Trigonal Ba4Si5Ge3 from first principles

This crystal was derived from BaSi2 (P4332) by replacing 37.5% of the Si by Ge in an ordered pattern.

How was it computed?
HSE06: hybrid DFT (VASP), gave the structure
r2SCAN: meta-GGA DFT (VASP), relaxed for itself
PET-OMAD-S: machine-learned potential, relaxed for itself
sX-LDA: hybrid DFT (VASP), at the HSE06 geometry

Computing times, on virtual CPUs of a shared Intel Xeon server
Method | k-points | One run
HSE06 (VASP) | 3×3×3 | 6 min on 16 CPUs
r2SCAN (VASP) | 4×4×4 | 5 min on 2 CPUs
MS0 (VASP) | 4×4×4 | 8.6 min on 1 CPU
sX-LDA (VASP) | 2×2×2 | 9.2 min on 2 CPUs
PET-OMAD-S | n/a | under 1 s on 1 CPU
One run is the wall time to compute the 12-atom cell from scratch, at fixed geometry with those k-points, plus any analysis of its bands, orbitals and charges, which differs between methods. Semilocal runs correct the energies, forces and stresses of HSE06 (VASP) for a coarse k-mesh, and a single run's time leaves them out.

sX-LDA is the LDA with full exact exchange under Thomas-Fermi (exponential) screening. This is VASP's form of it, with one range for all crystals, so its errors needn't be those of other published forms. sX-LDA typically makes a semiconductor's gap 0.5 eV too narrow. The HSE06 k-mesh is coarse, which can put its gap about 0.05 eV off.

Where are the atoms?
Trigonal, R3 (No. 146, hexagonal axes), with a = 9.589 Å, c = 11.815 Å
Si 9b (0.2754, 0.0617, 0.1420), 3a (0, 0, 0.5782), 3a (0, 0, 0.1677)
Ge 9b (0.0503, 0.4458, 0.2773)
Ba 9b (0.3301, 0.4162, 0.0419), 3a (0, 0, 0.8705)

What is known of its stability?
At 0 K, PET-OMAD-S finds no imaginary vibration at the zone centre. Its HSE06 energy of mixing from BaSi2 and BaGe2 in the P4332 structure is +8 meV/atom.

What does the calculation predict?
Property | Method and value
Band gap (eV) | HSE06 gives 0.42, r2SCAN gives 0.24, sX-LDA gives 0.13
Formation energy (eV/atom) | HSE06 gives −0.430, r2SCAN gives −0.482, PET-OMAD-S gives −0.448
Volume per atom (Å³) | HSE06 gives 26.13, r2SCAN gives 26.33, PET-OMAD-S gives 25.69
Bulk modulus (GPa) | PET-OMAD-S gives 49